Crystal record: Ru5Pt2Si2Ge2 (P3m1)

This crystal was built from Co5Ni2Si2Ge2 (P3m1; itself made from Co7Ge4 by substitution) by replacing Co by Ru, then replacing Ni by Pt.

PBEsol: plane-wave DFT (VASP), gave the structure
PET-OMat-S: machine-learned potential, relaxed for itself
r2SCAN: meta-GGA DFT (VASP), at the PBEsol geometry

Computing times, on virtual CPUs of a shared Intel Xeon server
Method | k-points | One run
PBEsol (VASP) | 10×10×4 | 2.6 min on 4 CPUs
r2SCAN (VASP) | 10×10×4 | 4 min on 8 CPUs
PET-OMat-S | n/a | under 1 s on 1 CPU
One run is the wall time to compute the 11-atom cell from scratch, at fixed geometry with those k-points, plus any analysis of its bands, orbitals and charges, which differs between methods.

The density of states is a broadened average over interpolated bands, and can be 20% or more from the value at the Fermi level itself.

{"space_group": "P3m1 (No. 156)", "abc_angstrom": [4.079, 4.079, 11.138], "angles": [90, 90, 120], "sites": [["Si", "1c", 0.6667, 0.3333, 0.7339], ["Si", "1c", 0.6667, 0.3333, 0.2804], ["Ru", "1a", 0, 0, 0.884], ["Ru", "1a", 0, 0, 0.365], ["Ru", "1c", 0.6667, 0.3333, 0.5101], ["Ru", "1b", 0.3333, 0.6667, 0.7784], ["Ru", "1b", 0.3333, 0.6667, 0.2275], ["Pt", "1a", 0, 0, 0.1161], ["Pt", "1a", 0, 0, 0.6416], ["Ge", "1b", 0.3333, 0.6667, 0.999], ["Ge", "1b", 0.3333, 0.6667, 0.4641]]}

Formation energy (eV/atom): PBEsol gives −0.217, PET-OMat-S gives −0.202
Volume per atom (Å³): PBEsol gives 14.59, PET-OMat-S gives 15.11
Bulk modulus (GPa): PET-OMat-S gives 190
Density of states within 0.4 eV of E_F (states/eV per atom): PBEsol gives 0.79, r2SCAN gives 0.71

It has no band gap in PBEsol, and the states at the Fermi level are mainly Ru d.

At 0 K, PET-OMat-S finds no imaginary vibration in a supercell of 44 atoms.